Relaxed structures: NaCuS

One point defect at a time was put into NaCuS: Na-on-Cu antisite; O interstitial. The perfect cell has 24 atoms. Its lattice was held, and the atoms relaxed.

NaCuS (P63/mmc), relaxed in HSE06:
{"group": "P6_3/mmc", "cell": {"a": 3.94, "c": 8.052}, "sites": [["Cu", "2d", "1/3", "2/3", 0.75], ["Na", "2a", 0, 0, 0], ["S", "2c", "1/3", "2/3", 0.25]]}

NaCuS (P63/mmc), relaxed in r2SCAN+D4:
{"group": "P6_3/mmc", "cell": {"a": 3.889, "c": 7.958}, "sites": [["Cu", "2c", "1/3", "2/3", 0.25], ["Na", "2a", 0, 0, 0], ["S", "2d", "1/3", "2/3", 0.75]]}

A neutral Na-on-Cu antisite in NaCuS (P63/mmc), 24-atom cell, relaxed in HSE06:
{"group": "P-6m2", "cell": {"a": 7.879, "c": 8.052}, "sites": [["Cu", "1f", "2/3", "1/3", 0.5], ["Cu", "3j", 0.503, 0.0059, 0], ["Cu", "3k", 0.1669, 0.3337, 0.5], ["Na", "1a", 0, 0, 0], ["Na", "2h", "1/3", "2/3", 0.244], ["Na", "6n", 0.3428, 0.1714, 0.2527], ["S", "1b", 0, 0, 0.5], ["S", "1e", "2/3", "1/3", 0], ["S", "3j", 0.1772, 0.3544, 0], ["S", "3k", 0.5002, 0.0004, 0.5]]}

A neutral Na-on-Cu antisite in NaCuS (P63/mmc), 24-atom cell, relaxed in PBEsol:
{"group": "P-6m2", "cell": {"a": 7.732, "c": 8.137}, "sites": [["Cu", "1d", "1/3", "2/3", 0.5], ["Cu", "3j", 0.17, 0.3401, 0], ["Cu", "3k", 0.3334, 0.1667, 0.5], ["Na", "1e", "2/3", "1/3", 0], ["Na", "2g", 0, 0, 0.2458], ["Na", "6n", 0.0097, 0.5049, 0.2523], ["S", "1c", "1/3", "2/3", 0], ["S", "1f", "2/3", "1/3", 0.5], ["S", "3j", 0.31, 0.155, 0], ["S", "3k", 0.1667, 0.3334, 0.5]]}

A neutral Na-on-Cu antisite in NaCuS (P63/mmc), 24-atom cell, relaxed in r2SCAN:
{"group": "P-6m2", "cell": {"a": 7.795, "c": 8.061}, "sites": [["Cu", "1f", "2/3", "1/3", 0.5], ["Cu", "3j", 0.5033, 0.0067, 0], ["Cu", "3k", 0.1667, 0.3334, 0.5], ["Na", "1a", 0, 0, 0], ["Na", "2h", "1/3", "2/3", 0.2456], ["Na", "6n", 0.3429, 0.1715, 0.2523], ["S", "1b", 0, 0, 0.5], ["S", "1e", "2/3", "1/3", 0], ["S", "3j", 0.1779, 0.3558, 0], ["S", "3k", 0.5001, 0.0002, 0.5]]}

A neutral Na-on-Cu antisite in NaCuS (P63/mmc), 24-atom cell, relaxed in r2SCAN+D4:
{"group": "P-6m2", "cell": {"a": 7.779, "c": 7.958}, "sites": [["Cu", "1f", "2/3", "1/3", 0.5], ["Cu", "3j", 0.5033, 0.0065, 0], ["Cu", "3k", 0.1667, 0.3334, 0.5], ["Na", "1a", 0, 0, 0], ["Na", "2h", "1/3", "2/3", 0.2463], ["Na", "6n", 0.3424, 0.1712, 0.252], ["S", "1b", 0, 0, 0.5], ["S", "1e", "2/3", "1/3", 0], ["S", "3j", 0.1777, 0.3555, 0], ["S", "3k", 0.5001, 0.0002, 0.5]]}

A neutral O interstitial in NaCuS (P63/mmc), 24-atom cell, relaxed in HSE06:
{"group": "P3m1", "cell": {"a": 7.879, "c": 8.052}, "sites": [["Cu", "1a", 0, 0, 0.2307], ["Cu", "1c", "2/3", "1/3", 0.7382], ["Cu", "3d", 0.0009, 0.5005, 0.2448], ["Cu", "3d", 0.1709, 0.3417, 0.7714], ["Na", "1b", "1/3", "2/3", 0.0061], ["Na", "1b", "1/3", "2/3", 0.4988], ["Na", "3d", 0.3214, 0.1607, 0.4875], ["Na", "3d", 0.3509, 0.1754, 0.9993], ["O", "1a", 0, 0, 0.5715], ["S", "1a", 0, 0, 0.7762], ["S", "1c", "2/3", "1/3", 0.2512], ["S", "3d", 0.1673, 0.3345, 0.2306], ["S", "3d", 0.5006, 0.0012, 0.7421]]}

A neutral O interstitial in NaCuS (P63/mmc), 24-atom cell, relaxed in PBEsol:
25
Lattice="7.7322 0 0 -3.8661 6.6963 0 0 0 8.137" pbc="T T T"
Na 0.013 6.689 0.035
S 1.952 1.105 1.895
S 5.807 1.105 1.894
Cu 0.013 2.225 1.902
S 0.013 4.463 1.894
Cu 3.879 2.219 1.989
Cu -1.915 5.576 1.989
Cu 1.941 5.576 1.991
S 3.879 4.457 2.052
Na 0.014 0.034 3.976
Na -1.885 3.32 3.976
Na 1.911 3.319 3.976
Na 0.013 6.689 4.052
O 0.013 2.225 4.607
S 3.879 2.231 6.044
Cu 3.879 4.457 6.043
S -1.925 5.569 6.044
S 1.952 5.569 6.038
Cu 1.979 1.089 6.256
Cu 5.779 1.089 6.255
S 0.013 2.225 6.276
Cu 0.014 4.495 6.255
Na 2.031 3.39 8.136
Na 5.728 3.39 8.136
Na 3.879 6.59 8.136

A neutral O interstitial in NaCuS (P63/mmc), 24-atom cell, relaxed in r2SCAN:
{"group": "P3m1", "cell": {"a": 7.795, "c": 8.061}, "sites": [["Cu", "1a", 0, 0, 0.2351], ["Cu", "1c", "2/3", "1/3", 0.7414], ["Cu", "3d", 0.0009, 0.5004, 0.2447], ["Cu", "3d", 0.1698, 0.3397, 0.7686], ["Na", "1b", "1/3", "2/3", 0.0042], ["Na", "1b", "1/3", "2/3", 0.4974], ["Na", "3d", 0.3257, 0.1629, 0.4886], ["Na", "3d", 0.3481, 0.174, 0.0001], ["O", "1a", 0, 0, 0.5665], ["S", "1a", 0, 0, 0.7736], ["S", "1c", "2/3", "1/3", 0.2514], ["S", "3d", 0.1673, 0.3346, 0.2328], ["S", "3d", 0.5006, 0.0011, 0.742]]}

A neutral O interstitial in NaCuS (P63/mmc), 24-atom cell, relaxed in r2SCAN+D4:
{"group": "P3m1", "cell": {"a": 7.779, "c": 7.958}, "sites": [["Cu", "1a", 0, 0, 0.2356], ["Cu", "1c", "2/3", "1/3", 0.7406], ["Cu", "3d", 0.0009, 0.5005, 0.2452], ["Cu", "3d", 0.1697, 0.3395, 0.769], ["Na", "1b", "1/3", "2/3", 0.0038], ["Na", "1b", "1/3", "2/3", 0.4971], ["Na", "3d", 0.3263, 0.1631, 0.489], ["Na", "3d", 0.3486, 0.1743, 0.0001], ["O", "1a", 0, 0, 0.5647], ["S", "1a", 0, 0, 0.7745], ["S", "1c", "2/3", "1/3", 0.2521], ["S", "3d", 0.1673, 0.3347, 0.2324], ["S", "3d", 0.5005, 0.0011, 0.7415]]}
